Relaxed structures: TaMo3

A uniaxial stress strained TaMo3 along [001]. Positive strain is tensile. Indices refer to the conventional cell of the ordered crystal (Immm). On the cubic axes of the simpler crystal in which Ta and Mo aren't told apart, [001] is of the type <110>. The atoms and the rest of the lattice relaxed, so that the only stress is the imposed one.

TaMo3 (Immm), -2% uniaxial strain along [001], relaxed in r2SCAN (VASP):
{"group": "Immm", "cell": {"a": 3.201, "b": 4.55, "c": 8.837}, "sites": [["Mo", "2c", 0, 0, 0.5], ["Mo", "4j", 0, 0.5, 0.246], ["Ta", "2a", 0, 0, 0]]}

TaMo3 (Immm), -2% uniaxial strain along [001], relaxed in PBEsol (VASP):
{"group": "Immm", "cell": {"a": 3.178, "b": 4.518, "c": 8.771}, "sites": [["Mo", "2c", 0, 0, 0.5], ["Mo", "4j", 0, 0.5, 0.2464], ["Ta", "2a", 0, 0, 0]]}

TaMo3 (Immm), -1% uniaxial strain along [001], relaxed in r2SCAN (VASP):
{"group": "Immm", "cell": {"a": 3.194, "b": 4.529, "c": 8.927}, "sites": [["Mo", "2c", 0, 0, 0.5], ["Mo", "4j", 0, 0.5, 0.2461], ["Ta", "2a", 0, 0, 0]]}

TaMo3 (Immm), -1% uniaxial strain along [001], relaxed in PBEsol (VASP):
{"group": "Immm", "cell": {"a": 3.171, "b": 4.497, "c": 8.861}, "sites": [["Mo", "2c", 0, 0, 0.5], ["Mo", "4j", 0, 0.5, 0.2465], ["Ta", "2a", 0, 0, 0]]}

TaMo3 (Immm), +1% uniaxial strain along [001], relaxed in r2SCAN (VASP):
{"group": "Immm", "cell": {"a": 3.183, "b": 4.488, "c": 9.107}, "sites": [["Mo", "2c", 0, 0, 0.5], ["Mo", "4j", 0, 0.5, 0.2463], ["Ta", "2a", 0, 0, 0]]}

TaMo3 (Immm), +1% uniaxial strain along [001], relaxed in PBEsol (VASP):
{"group": "Immm", "cell": {"a": 3.159, "b": 4.457, "c": 9.04}, "sites": [["Mo", "2c", 0, 0, 0.5], ["Mo", "4j", 0, 0.5, 0.2467], ["Ta", "2a", 0, 0, 0]]}

TaMo3 (Immm), +2% uniaxial strain along [001], relaxed in r2SCAN (VASP):
{"group": "Immm", "cell": {"a": 3.178, "b": 4.467, "c": 9.198}, "sites": [["Mo", "2c", 0, 0, 0.5], ["Mo", "4j", 0, 0.5, 0.2463], ["Ta", "2a", 0, 0, 0]]}

TaMo3 (Immm), +2% uniaxial strain along [001], relaxed in PBEsol (VASP):
{"group": "Immm", "cell": {"a": 3.154, "b": 4.437, "c": 9.129}, "sites": [["Mo", "2c", 0, 0, 0.5], ["Mo", "4j", 0, 0.5, 0.2468], ["Ta", "2a", 0, 0, 0]]}

TaMo3 (Immm), +2% uniaxial strain along [001], other dimensions held, relaxed in r2SCAN (VASP):
{"group": "Immm", "cell": {"a": 3.188, "b": 4.508, "c": 9.198}, "sites": [["Mo", "2c", 0, 0, 0.5], ["Mo", "4j", 0, 0.5, 0.2462], ["Ta", "2a", 0, 0, 0]]}

TaMo3 (Immm), +2% uniaxial strain along [001], other dimensions held, relaxed in PBEsol (VASP):
{"group": "Immm", "cell": {"a": 3.165, "b": 4.477, "c": 9.129}, "sites": [["Mo", "2c", 0, 0, 0.5], ["Mo", "4j", 0, 0.5, 0.2466], ["Ta", "2a", 0, 0, 0]]}
